Relaxed structures: PtMn

Films of PtMn were cut with (110) or (101) faces. Each has the bulk's composition, and bare surfaces. The in-plane lattice was held at the bulk's, and all atoms relaxed.

PtMn (P4/mmm), spin-polarized, not the ground state, relaxed in r2SCAN (VASP):
{"group": "P4/mmm", "cell": {"a": 2.951, "c": 3.454}, "sites": [["Mn", "1a", 0, 0, 0], ["Pt", "1d", 0.5, 0.5, 0.5]]}

The (110) surface of PtMn (P4/mmm), 10.1 Å film, spin-polarized, not the ground state, relaxed in r2SCAN (VASP):
10
Lattice="3.4545 0 0 0 4.1736 0 0 0 21.1042" pbc="T T F"
Mn 0 2.087 6.27
Pt 1.727 0 6.492
Mn 0 0 8.452
Pt 1.727 2.087 8.468
Pt 1.727 0 10.552
Mn 0 2.087 10.552
Pt 1.727 2.087 12.636
Mn 0 0 12.652
Pt 1.727 0 14.612
Mn 0 2.087 14.834

The (110) surface of PtMn (P4/mmm), 10.1 Å film, spin-polarized, not the ground state, relaxed in PBEsol (GPAW):
10
Lattice="3.5203 0 0 0 4.0523 0 0 0 21.1042" pbc="T T F"
Mn 0 2.026 6.39
Pt 1.76 0 6.597
Mn 0 0 8.494
Pt 1.76 2.026 8.537
Pt 1.76 0 10.552
Mn 0 2.026 10.552
Mn 0 0 12.61
Pt 1.76 2.026 12.567
Pt 1.76 0 14.507
Mn 0 2.026 14.714

The (101) surface of PtMn (P4/mmm), 8.9 Å film, spin-polarized, not the ground state, relaxed in r2SCAN (VASP):
8
Lattice="4.5422 0 0 0 2.9512 0 0 0 19.6667" pbc="T T F"
Mn 3.366 0 6.374
Pt 1.096 1.476 6.596
Mn 1.113 0 8.746
Pt 3.378 1.476 8.667
Mn 3.464 0 10.921
Pt 1.199 1.476 11
Pt 3.481 1.476 13.071
Mn 1.211 0 13.292

The (101) surface of PtMn (P4/mmm), 8.9 Å film, spin-polarized, not the ground state, relaxed in PBEsol (GPAW):
8
Lattice="4.539 0 0 0 2.8654 0 0 0 19.6667" pbc="T T F"
Mn 3.183 0 6.402
Pt 0.914 1.433 6.62
Pt 3.227 1.433 8.662
Mn 0.981 0 8.761
Mn 3.593 0 10.906
Pt 1.347 1.433 11.004
Pt 3.659 1.433 13.047
Mn 1.391 0 13.264
